Relaxed structures: Nb13W3

One point defect at a time was put into Nb13W3: Nb vacancy (site 6 of 7); Nb vacancy (site 7 of 7). The perfect cell has 32 atoms. Its lattice was held, and the atoms relaxed.

Nb13W3 (Amm2), relaxed in r2SCAN:
{"group": "Amm2", "cell": {"a": 6.522, "b": 9.277, "c": 9.264}, "sites": [["Nb", "2a", 0, 0, 0.0002], ["Nb", "2a", 0, 0, 0.4927], ["Nb", "2b", 0.5, 0, 0.0005], ["Nb", "4c", 0.2521, 0, 0.7444], ["Nb", "4d", 0, 0.2458, 0.2463], ["Nb", "4e", 0.5, 0.2463, 0.2464], ["Nb", "8f", 0.252, 0.2479, 0.4965], ["W", "2b", 0.5, 0, 0.4919], ["W", "4c", 0.2523, 0, 0.2486]]}

Nb13W3 (Amm2), relaxed in PBEsol:
{"group": "Amm2", "cell": {"a": 6.475, "b": 9.186, "c": 9.179}, "sites": [["Nb", "2a", 0, 0, 0.4932], ["Nb", "2a", 0, 0, 0.9997], ["Nb", "2b", 0.5, 0, 0], ["Nb", "4c", 0.2517, 0, 0.7446], ["Nb", "4d", 0, 0.2465, 0.2464], ["Nb", "4e", 0.5, 0.247, 0.2463], ["Nb", "8f", 0.2517, 0.2483, 0.4965], ["W", "2b", 0.5, 0, 0.4923], ["W", "4c", 0.252, 0, 0.2484]]}

A neutral Nb vacancy (site 6 of 7) in Nb13W3 (Amm2), 32-atom cell, relaxed in r2SCAN:
31
Lattice="6.5217 -4.6386 4.6321 -6.5217 4.6386 4.6321 -6.5217 -4.6386 -4.6321" pbc="T T T"
Nb -4.801 -4.548 -2.259
Nb -4.807 -2.347 -0.073
Nb -1.715 -2.347 -0.073
Nb -1.607 -6.949 -0.003
Nb -9.783 -0.052 -0.046
W -3.261 -4.685 0.111
Nb -6.513 -4.63 0.074
Nb -0.008 -4.63 0.074
Nb -8.126 -2.335 0.067
Nb -0.031 -6.916 2.349
W 1.683 -4.657 2.317
W -4.892 -4.622 2.333
W -1.63 -4.622 2.333
Nb -6.51 -2.34 2.349
Nb -0.012 -2.34 2.349
Nb -3.261 -2.37 2.353
Nb 3.261 -2.336 2.35
Nb -4.915 -0.061 2.362
Nb -1.606 -0.061 2.362
Nb -8.242 0.091 2.373
Nb -3.261 2.318 2.35
Nb -6.513 -4.631 4.623
Nb -0.009 -4.631 4.623
Nb 3.261 -4.629 4.623
Nb 1.607 -2.31 4.629
W -3.261 0.011 4.722
Nb -4.917 2.304 4.699
Nb -4.805 -2.29 4.778
Nb -1.717 -2.29 4.778
W -1.683 -0.018 6.949
Nb 0.031 -2.277 6.981

A neutral Nb vacancy (site 6 of 7) in Nb13W3 (Amm2), 32-atom cell, relaxed in PBEsol:
31
Lattice="6.4748 -4.5932 4.5893 -6.4748 4.5932 4.5893 -6.4748 -4.5932 -4.5893" pbc="T T T"
Nb -9.712 -2.293 -2.26
Nb -4.776 -4.512 -2.24
Nb -4.78 -2.321 -0.063
Nb -1.695 -2.321 -0.063
Nb -1.598 -6.883 0.001
Nb -9.712 -0.041 -0.033
Nb -6.471 -4.588 0.066
W -3.237 -4.633 0.102
Nb -0.003 -4.588 0.066
Nb -8.072 -2.308 0.063
Nb -0.028 -6.855 2.327
W -4.859 -4.576 2.314
W -1.616 -4.576 2.314
W 1.667 -4.615 2.299
Nb -6.467 -2.319 2.326
Nb -3.237 -2.335 2.331
Nb -0.007 -2.319 2.326
Nb 3.237 -2.316 2.329
Nb -4.877 -0.053 2.338
Nb -1.598 -0.053 2.338
Nb -8.173 0.081 2.35
Nb -6.471 -4.588 4.587
Nb -0.004 -4.588 4.587
Nb 3.237 -4.584 4.589
Nb 1.598 -2.289 4.59
Nb -4.779 -2.272 4.722
Nb -1.695 -2.272 4.722
W -3.237 0.012 4.666
Nb -4.878 2.285 4.652
Nb 0.028 -2.261 6.917
W -1.667 -0.022 6.889

A neutral Nb vacancy (site 7 of 7) in Nb13W3 (Amm2), 32-atom cell, relaxed in r2SCAN:
31
Lattice="6.5217 -4.6386 4.6321 -6.5217 4.6386 4.6321 -6.5217 -4.6386 -4.6321" pbc="T T T"
Nb -4.873 -4.608 -2.289
Nb -6.56 -2.291 -2.246
Nb -3.229 -2.288 -2.248
Nb -1.627 -6.93 0.032
Nb -8.166 -2.337 0.032
Nb -4.882 -2.329 0.034
Nb -1.633 -2.326 0.034
Nb -9.754 -0.044 -0.001
Nb -0.043 -0.047 0
W -3.277 -4.65 0.091
Nb -0.027 -4.605 0.065
Nb -3.33 -6.903 2.245
W 1.642 -4.672 2.3
W -4.869 -4.62 2.335
W -1.64 -4.637 2.333
Nb -6.562 -2.362 2.312
Nb -3.228 -2.345 2.32
Nb 0.058 -2.374 2.433
Nb 3.189 -2.359 2.444
Nb -8.161 -0.001 2.363
Nb -4.881 -0.048 2.414
Nb -1.649 0.007 2.38
Nb 0.068 -4.55 4.624
Nb 3.193 -4.562 4.62
Nb -4.888 -2.315 4.666
Nb -1.688 -2.306 4.667
Nb 0.083 -0.091 4.708
W -3.238 0.02 4.704
Nb -4.865 2.294 4.661
Nb 0.061 -2.278 6.898
W -1.647 0.004 6.951

A neutral Nb vacancy (site 7 of 7) in Nb13W3 (Amm2), 32-atom cell, relaxed in PBEsol:
31
Lattice="6.4748 -4.5932 4.5893 -6.4748 4.5932 4.5893 -6.4748 -4.5932 -4.5893" pbc="T T T"
Nb -4.841 -4.568 -2.266
Nb -6.508 -2.273 -2.229
Nb -3.209 -2.271 -2.231
Nb -1.612 -6.868 0.032
Nb -8.106 -2.312 0.032
Nb -4.849 -2.308 0.033
Nb -1.623 -2.304 0.033
Nb -9.686 -0.039 0.005
Nb -0.037 -0.042 0.006
W -3.254 -4.606 0.083
Nb -0.025 -4.562 0.059
W -4.837 -4.575 2.32
W -1.629 -4.594 2.313
W 1.629 -4.624 2.282
Nb -6.51 -2.331 2.294
Nb -3.209 -2.317 2.302
Nb -8.103 -0.002 2.34
Nb 0.053 -2.343 2.402
Nb 3.17 -2.33 2.417
Nb -4.847 -0.039 2.381
Nb -1.633 0.006 2.352
Nb 0.062 -4.513 4.584
Nb 3.176 -4.525 4.582
Nb -4.852 -2.292 4.622
Nb -1.668 -2.284 4.623
Nb -4.835 2.278 4.619
Nb 0.076 -0.084 4.659
W -3.216 0.02 4.656
Nb 0.055 -2.261 6.841
Nb 3.173 -2.251 6.824
W -1.632 0.004 6.892
